B5N3Sb2 (Imm2)

This crystal was modelled from B5N3P2 (Imm2; itself made from BN by substitution) by replacing P by Sb.

How was it computed?
The geometry is from r2SCAN (VASP, 520 eV cutoff) under symmetry constraints. Values from PBEsol (VASP) and PBEsol+SOC (our DFT code) follow a separate relaxation.

Computing times, on virtual CPUs of a shared AMD EPYC server
Method | k-points | One run
r2SCAN (VASP) | 10×10×10 | not given
PBEsol (VASP) | 10×10×10 | not given
PBEsol+SOC (our DFT code) | 10×10×10 | 82 s on 2 CPUs
rSCAN (VASP) | 10×10×10 | not given
mBEEF (VASP) | 10×10×10 | not given
HSE06 (our DFT code) | 10×10×10 | 1.8 min on 12 CPUs
One run is the wall time to compute the 10-atom cell from scratch, at fixed geometry with those k-points, plus any analysis of its bands, orbitals and charges, which differs between methods.

An atom moved by 1.1 Å as the cell relaxed, so its bonds may not be those that it was built with. The cell's proportions changed by 53% as it relaxed. A machine-learned potential finds that this structure, once disturbed, distorts and gains at least 261 meV per atom. Optical values are for the mean permittivity over polarisations, from direct transitions, broadened by 0.1 eV or more, and lack excitons, local fields and phonons. They have a k-mesh of their own (14×14×14), which can leave them a few per cent off. Free electrons have Gaussian fillings of 0.2 eV here, and an assumed damping of 0.1 eV. In tests on known metals, the reflectance of orange or red light was typically 5 points off, but up to 30 in coloured ones such as copper and gold.

Where are the atoms?
{"space_group": "Imm2 (No. 44)", "abc_angstrom": [2.78, 21.333, 3.74], "angles": [90, 90, 90], "sites": [["B", "4d", 0, 0.3746, 0.8608], ["B", "4d", 0, 0.0565, 0.0255], ["B", "2b", 0, 0.5, 0.0207], ["N", "4d", 0, 0.4433, 0.7585], ["N", "2a", 0, 0, 0.7594], ["Sb", "4d", 0, 0.1679, 0.8401]]}

What does the calculation predict?
Formation energy (eV/atom): r2SCAN gives −0.007, PBEsol gives −0.076, PBEsol+SOC gives −0.052
Volume per atom (Å³): r2SCAN gives 11.09, PBEsol gives 10.63, PBEsol+SOC gives 10.62
Reflectance at 589 nm (%): r2SCAN gives 62.0, PBEsol gives 56.1
Refractive index at 589 nm: r2SCAN gives 1.33, PBEsol gives 1.50

It has no band gap in r2SCAN. It has none in HSE06 either. With 14×14×14 k-points in place of 10×10×10, r2SCAN gives a refractive index at 589 nm of 1.14.

What is known of its stability?
At 0 K, the machine-learned potential PET-MAD-S 1.6 finds it unstable, with imaginary vibration in a supercell of 80 atoms (down to 156i cm⁻¹).